Relaxed structures: ZrTiS2Se2

In strained ZrTiS2Se2, one Se atom in 8 (next to 3 Zr) was replaced by Cl, Br or I. All runs used one cell of 24 atoms, in which the atoms and the lattice normal to the strained plane relaxed.

Cl substituting for Se (next to 3 Zr) in ZrTiS2Se2 (P3m1), under -3% of biaxial strain in the (0001) plane, 1 in 8, relaxed in PBE+D3(BJ) (VASP):
{"group": "P3m1", "cell": {"a": 6.911, "c": 11.787}, "sites": [["Cl", "1a", 0, 0, 0.6263], ["S", "1a", 0, 0, 0.1288], ["S", "1b", "1/3", "2/3", 0.3568], ["S", "3d", 0.3314, 0.1657, 0.3588], ["S", "3d", 0.5005, 0.001, 0.1281], ["Se", "1b", "1/3", "2/3", 0.878], ["Se", "3d", 0.0023, 0.5011, 0.6366], ["Se", "3d", 0.3324, 0.1662, 0.8774], ["Ti", "1c", "2/3", "1/3", 0.0134], ["Ti", "3d", 0.1667, 0.3335, 0.0149], ["Zr", "1c", "2/3", "1/3", 0.4886], ["Zr", "3d", 0.1689, 0.3377, 0.4868]]}

Br substituting for Se (next to 3 Zr) in ZrTiS2Se2 (P3m1), under -3% of biaxial strain in the (0001) plane, 1 in 8, relaxed in PBE+D3(BJ) (VASP):
{"group": "P3m1", "cell": {"a": 6.911, "c": 11.846}, "sites": [["Br", "1a", 0, 0, 0.6388], ["S", "1a", 0, 0, 0.1284], ["S", "1b", "1/3", "2/3", 0.355], ["S", "3d", 0.3313, 0.1656, 0.3578], ["S", "3d", 0.5, 0, 0.1285], ["Se", "1b", "1/3", "2/3", 0.8787], ["Se", "3d", 0.0019, 0.501, 0.6338], ["Se", "3d", 0.3343, 0.1671, 0.8791], ["Ti", "1c", "2/3", "1/3", 0.0155], ["Ti", "3d", 0.1667, 0.3334, 0.0151], ["Zr", "1c", "2/3", "1/3", 0.4867], ["Zr", "3d", 0.1693, 0.3386, 0.4847]]}

I substituting for Se (next to 3 Zr) in ZrTiS2Se2 (P3m1), under -3% of biaxial strain in the (0001) plane, 1 in 8, relaxed in PBE+D3(BJ) (VASP):
{"group": "P3m1", "cell": {"a": 6.911, "c": 12.003}, "sites": [["I", "1a", 0, 0, 0.6528], ["S", "1a", 0, 0, 0.1282], ["S", "1b", "1/3", "2/3", 0.3524], ["S", "3d", 0.0017, 0.5008, 0.1297], ["S", "3d", 0.3308, 0.1654, 0.3556], ["Se", "1b", "1/3", "2/3", 0.8813], ["Se", "3d", 0.0006, 0.5003, 0.6282], ["Se", "3d", 0.3375, 0.1688, 0.8836], ["Ti", "1c", "2/3", "1/3", 0.0205], ["Ti", "3d", 0.1666, 0.3332, 0.0165], ["Zr", "1c", "2/3", "1/3", 0.4821], ["Zr", "3d", 0.1696, 0.3392, 0.4807]]}
